Relaxed structures: FeS

Hydrostatic pressure was applied to FeS. The atoms and the lattice relaxed at each pressure.

FeS (P-6m2), spin-polarized, not the ground state, relaxed in MS1 (VASP) (doubtful):
{"group": "P-6m2", "cell": {"a": 3.383, "c": 3.1}, "sites": [["Fe", "1e", "2/3", "1/3", 0], ["S", "1b", 0, 0, 0.5]]}

FeS (P-6m2), at 3 GPa, spin-polarized, not the ground state, relaxed in PBEsol (VASP) (doubtful):
{"group": "P-6m2", "cell": {"a": 3.13, "c": 2.915}, "sites": [["Fe", "1e", "2/3", "1/3", 0], ["S", "1b", 0, 0, 0.5]]}

FeS (P-6m2), at 3 GPa, spin-polarized, not the ground state, relaxed in LDA (GPAW):
{"group": "P-6m2", "cell": {"a": 3.107, "c": 2.841}, "sites": [["Fe", "1e", "2/3", "1/3", 0], ["S", "1b", 0, 0, 0.5]]}

FeS (P-6m2), at 3 GPa, spin-polarized, not the ground state, relaxed in r2SCAN (VASP) (doubtful):
{"group": "P-6m2", "cell": {"a": 3.314, "c": 3.105}, "sites": [["Fe", "1e", "2/3", "1/3", 0], ["S", "1b", 0, 0, 0.5]]}

FeS (P-6m2), at 3 GPa, spin-polarized, not the ground state, relaxed in MS1 (VASP) (doubtful):
{"group": "P-6m2", "cell": {"a": 3.334, "c": 3.073}, "sites": [["Fe", "1e", "2/3", "1/3", 0], ["S", "1b", 0, 0, 0.5]]}

FeS (P-6m2), at 6 GPa, spin-polarized, not the ground state, relaxed in PBEsol (VASP) (doubtful):
{"group": "P-6m2", "cell": {"a": 3.11, "c": 2.891}, "sites": [["Fe", "1e", "2/3", "1/3", 0], ["S", "1b", 0, 0, 0.5]]}

FeS (P-6m2), at 6 GPa, spin-polarized, not the ground state, relaxed in LDA (GPAW):
{"group": "P-6m2", "cell": {"a": 3.09, "c": 2.822}, "sites": [["Fe", "1e", "2/3", "1/3", 0], ["S", "1b", 0, 0, 0.5]]}

FeS (P-6m2), at 6 GPa, spin-polarized, not the ground state, relaxed in r2SCAN (VASP) (doubtful):
{"group": "P-6m2", "cell": {"a": 3.274, "c": 3.088}, "sites": [["Fe", "1e", "2/3", "1/3", 0], ["S", "1b", 0, 0, 0.5]]}

FeS (P-6m2), at 6 GPa, spin-polarized, not the ground state, relaxed in MS1 (VASP) (doubtful):
{"group": "P-6m2", "cell": {"a": 3.17, "c": 3.048}, "sites": [["Fe", "1e", "2/3", "1/3", 0], ["S", "1b", 0, 0, 0.5]]}

FeS (P-6m2), at 12 GPa, spin-polarized, not the ground state, relaxed in PBEsol (VASP):
{"group": "P-6m2", "cell": {"a": 3.074, "c": 2.865}, "sites": [["Fe", "1e", "2/3", "1/3", 0], ["S", "1b", 0, 0, 0.5]]}

FeS (P-6m2), at 12 GPa, spin-polarized, not the ground state, relaxed in LDA (GPAW) (doubtful):
{"group": "P-6m2", "cell": {"a": 3.031, "c": 2.762}, "sites": [["Fe", "1e", "2/3", "1/3", 0], ["S", "1b", 0, 0, 0.5]]}

FeS (P-6m2), at 12 GPa, spin-polarized, not the ground state, relaxed in r2SCAN (VASP) (doubtful):
{"group": "P-6m2", "cell": {"a": 3.169, "c": 3.052}, "sites": [["Fe", "1e", "2/3", "1/3", 0], ["S", "1b", 0, 0, 0.5]]}

FeS (P-6m2), at 12 GPa, spin-polarized, not the ground state, relaxed in MS1 (VASP) (doubtful):
{"group": "P-6m2", "cell": {"a": 3.11, "c": 2.993}, "sites": [["Fe", "1e", "2/3", "1/3", 0], ["S", "1b", 0, 0, 0.5]]}
